Crystal record: Ag4Cl3Br (I-42m)

The starting structure is a calculated one from the Open Quantum Materials Database.

The geometry is from r2SCAN (our DFT code, 500 eV cutoff) under symmetry constraints. Single-point runs followed with the hybrid HSE06 (VASP). Values from PBEsol (our DFT code) and the machine-learned potential MACE-MPA-0 follow a separate relaxation.

Computing times, on virtual CPUs of a shared AMD EPYC server
Method | k-points | One run
r2SCAN (our DFT code) | 6×6×6 | 81 s on 1 CPU
PBEsol (our DFT code) | 6×6×6 | 42 s on 1 CPU
r2SCAN-L (VASP) | 6×6×6 | not given
r2SCAN+D3(BJ)-ATM (our DFT code) | 6×6×6 | 52 s on 1 CPU
HISS (our DFT code) | 3×3×3 | 67 s on 1 CPU
HSE06 (VASP) | 3×3×3 | not given
MACE-MPA-0 | n/a | under 1 s on 1 CPU
One run is the wall time to compute the 8-atom cell from scratch, at fixed geometry with those k-points, plus any analysis of its bands, orbitals and charges, which differs between methods.

The formation energy's elemental references include the Br2 molecule.

The crystal is tetragonal (I-42m). Its primitive cell in extended XYZ format, in Å:
8
Lattice="6.0492 -3.0254 3.0254 6.0492 3.0254 -3.0254 -6.0492 3.0254 3.0254" pbc="T T T"
Cl 6.049 0 0
Cl 3.025 3.025 0
Cl 3.025 0 3.025
Br 0 0 0
Ag 4.491 1.465 -1.465
Ag 1.558 1.56 1.56
Ag 4.491 -1.465 1.465
Ag 7.607 1.465 1.465

Ag has 1 Br at 2.70 and 3 Cl at 2.59 Å.

Band gap (eV): r2SCAN gives 1.62, HSE06 gives 2.64, PBEsol gives 1.00
Formation energy (eV/atom): r2SCAN gives −0.573, PBEsol gives −0.397, MACE-MPA-0 gives −0.538
Volume per atom (Å³): r2SCAN gives 27.68, PBEsol gives 26.30, MACE-MPA-0 gives 28.99
Bulk modulus (GPa): PBEsol gives 38, MACE-MPA-0 gives 31
Harmonic-mean electron mass (m_e): r2SCAN gives 0.304, PBEsol gives 0.236
Harmonic-mean hole mass (m_e): r2SCAN gives 0.85, PBEsol gives 0.66

In r2SCAN the gap is direct; the valence edge is mainly Ag d and Cl p; the conduction edge is mainly Ag s. The tight-binding model GFN1-xTB disagrees on the harmonic-mean electron mass, giving 0.860 m_e.

At 0 K, r2SCAN finds a vibration that is very soft or unstable.